Relaxed structures: Ti2AsPCl2

Sheets with different numbers of (100) layers were taken from layered Ti2AsPCl2, stacked as in the bulk. Indices refer to the conventional cell of the ordered crystal (Pm). On the hexagonal axes of the simpler crystal in which As and P aren't told apart, (100) is of the type {0001}. Each sheet stands free in vacuum, and its atoms and in-plane lattice relaxed.

Ti2AsPCl2 (Pm), relaxed in PBE+D3(BJ) (VASP):
{"group": "Pm", "cell": {"a": 5.855, "b": 3.429, "c": 5.936, "beta": 90.08}, "sites": [["As", "1a", 0.7387, 0, 0.6655], ["Cl", "1a", 0.2648, 0, 0], ["Cl", "1b", 0.2603, 0.5, 0.5005], ["P", "1b", 0.7603, 0.5, 0.1671], ["Ti", "1a", 0.9869, 0, 0.3293], ["Ti", "1b", 0.9889, 0.5, 0.8375]]}

A sheet of Ti2AsPCl2 (Pm), 1 layer, relaxed in PBE+D3(BJ) (VASP):
6
Lattice="5.9565 0 0 0 3.4404 0 0 0 16.0805" pbc="T T F"
As 3.961 0 6.482
P 1.002 1.72 6.636
Ti 4.983 1.72 7.95
Ti 1.968 0 7.954
Cl 5.945 0 9.582
Cl 2.988 1.72 9.568

A sheet of Ti2AsPCl2 (Pm), 2 layers, relaxed in PBE+D3(BJ) (VASP):
12
Lattice="5.9459 0 0 0 3.4339 0 0 0 21.9175" pbc="T T F"
As 3.957 0 6.453
P 0.999 1.717 6.603
Ti 1.964 0 7.923
Ti 4.977 1.717 7.926
Cl 5.941 0 9.548
Cl 2.978 1.717 9.528
As 3.948 0 12.362
P 0.988 1.717 12.494
Ti 1.951 0 13.818
Ti 4.969 1.717 13.823
Cl 2.97 1.717 15.433
Cl 5.929 0 15.455
